Relaxed structures: GeSi3

One point defect at a time was put into strained GeSi3: Ge vacancy; Si interstitial. The perfect cell has 32 atoms. Its lattice was held, and the atoms relaxed.

GeSi3 (Pmn21), under +1.5% of biaxial strain in the (001) plane, relaxed in PBEsol (GPAW):
{"group": "Pmn2_1", "cell": {"a": 3.94, "b": 7.883, "c": 5.432}, "sites": [["Ge", "2a", 0, 0.1272, 0.4997], ["Si", "2a", 0, 0.3791, 0.7554], ["Si", "2a", 0, 0.6229, 0.5003], ["Si", "2a", 0, 0.8711, 0.7445]]}

A neutral Ge vacancy in GeSi3 (Pmn21), under +1.5% of biaxial strain in the (001) plane, 32-atom cell, spin-polarized, relaxed in PBEsol (GPAW):
31
Lattice="-7.8796 0 -5.4323 7.8796 0 -5.4323 0 -7.8828 -5.4323" pbc="T T T"
Si 0 -4.927 -13.579
Si 0 -2.913 -12.352
Si -3.922 -6.882 -12.233
Si 0 -6.878 -12.225
Si 3.922 -6.882 -12.233
Ge -5.958 -6.903 -10.945
Ge 5.958 -6.903 -10.945
Si -1.937 -2.95 -10.93
Si 1.937 -2.95 -10.93
Ge -1.94 -6.914 -10.796
Ge 1.94 -6.914 -10.796
Si -1.964 -1.014 -9.574
Si 1.964 -1.014 -9.574
Si -5.926 -4.914 -9.493
Si -1.954 -4.871 -9.493
Si 1.954 -4.871 -9.493
Si 5.926 -4.914 -9.493
Ge -3.95 -1.001 -8.151
Ge 3.95 -1.001 -8.151
Si -3.941 -4.908 -8.142
Si 0 -4.899 -8.144
Si 3.941 -4.908 -8.142
Ge 0 -1.006 -8.147
Si 0 -6.993 -7.038
Si -3.917 -2.967 -6.738
Si 0 -2.982 -6.73
Si 3.917 -2.967 -6.738
Si -1.935 -2.931 -5.358
Si 1.935 -2.931 -5.358
Si -1.821 -1.008 -3.92
Si 1.821 -1.008 -3.92

A neutral Si interstitial in GeSi3 (Pmn21), under +1.5% of biaxial strain in the (001) plane, 32-atom cell, relaxed in PBEsol (GPAW):
33
Lattice="-7.8796 0 -5.4323 7.8796 0 -5.4323 0 -7.8828 -5.4323" pbc="T T T"
Si -0.01 -4.837 -13.659
Si -3.972 -6.781 -12.343
Si 0.032 -6.781 -12.343
Si 3.979 -6.834 -12.284
Si -0.028 -2.924 -12.288
Ge -1.97 -6.968 -11.043
Si -1.97 -2.968 -10.96
Ge 5.909 -6.93 -10.857
Ge -5.919 -6.812 -10.942
Ge 1.979 -6.812 -10.942
Si 1.843 -2.924 -10.865
Si -1.97 -4.986 -9.707
Si 1.985 -0.941 -9.618
Si -5.901 -4.853 -9.515
Si 1.961 -4.853 -9.515
Si 5.909 -4.909 -9.543
Si -1.97 -1.103 -9.496
Si -3.916 -4.903 -8.186
Si -0.024 -4.903 -8.186
Si 3.95 -4.837 -8.227
Ge -4.007 -0.929 -8.188
Ge 0.066 -0.929 -8.188
Ge 3.939 -0.936 -8.224
Si -1.97 -3.379 -7.882
Si -0.04 -6.834 -6.851
Si 3.967 -2.924 -6.856
Si -4.094 -2.896 -6.747
Si 0.154 -2.896 -6.747
Si -1.97 -3.002 -5.471
Si 2.096 -2.924 -5.433
Si -1.97 -1.012 -4.176
Si 1.954 -0.941 -4.186
Ge 0 -0.936 -2.791
